Relaxed structures: Sc2CO

Films of Sc2CO with (11-20) faces were cut to different thicknesses. Each has the bulk's composition, and bare surfaces. The in-plane lattice was held at the bulk's, and all atoms relaxed.

Sc2CO (P-6m2), relaxed in PBEsol (Quantum ESPRESSO):
{"group": "P-6m2", "cell": {"a": 3.764, "c": 4.462}, "sites": [["C", "1e", "2/3", "1/3", 0], ["O", "1b", 0, 0, 0.5], ["Sc", "1a", 0, 0, 0], ["Sc", "1f", "2/3", "1/3", 0.5]]}

The (11-20) surface of Sc2CO (P-6m2), 3.8 Å film, relaxed in PBEsol (Quantum ESPRESSO):
8
Lattice="4.4623 0 0 0 6.5193 0 0 0 14.8854" pbc="T T F"
Sc 0.279 5.38 6.53
C 2.51 5.403 6.493
Sc 2.51 3.279 6.613
O 0.279 3.323 6.671
O 0.279 0.063 8.215
Sc 2.51 0.019 8.273
Sc 0.279 2.121 8.355
C 2.51 2.143 8.392

The (11-20) surface of Sc2CO (P-6m2), 5.7 Å film, relaxed in PBEsol (Quantum ESPRESSO):
12
Lattice="4.4623 0 0 0 6.5193 0 0 0 16.7708" pbc="T T F"
C 2.51 5.391 6.503
O 0.279 3.327 6.64
Sc 2.51 3.3 6.574
Sc 0.279 5.378 6.556
Sc 0.279 2.178 8.385
C 2.51 2.189 8.385
O 0.279 6.501 8.385
Sc 2.51 6.496 8.385
O 0.279 3.327 10.131
Sc 2.51 3.3 10.197
Sc 0.279 5.378 10.215
C 2.51 5.391 10.267

The (11-20) surface of Sc2CO (P-6m2), 7.5 Å film, relaxed in PBEsol (Quantum ESPRESSO):
16
Lattice="4.4623 0 0 0 6.5193 0 0 0 18.6563" pbc="T T F"
Sc 0.279 5.381 6.542
C 2.51 5.39 6.482
Sc 2.51 3.293 6.592
O 0.279 3.331 6.679
Sc 0.279 2.173 8.404
C 2.51 2.182 8.397
O 0.279 6.51 8.358
Sc 2.51 6.509 8.351
Sc 2.51 3.25 10.305
O 0.279 3.25 10.299
Sc 0.279 5.433 10.253
C 2.51 5.442 10.259
O 0.279 0.071 11.978
Sc 2.51 0.034 12.064
Sc 0.279 2.121 12.114
C 2.51 2.13 12.174
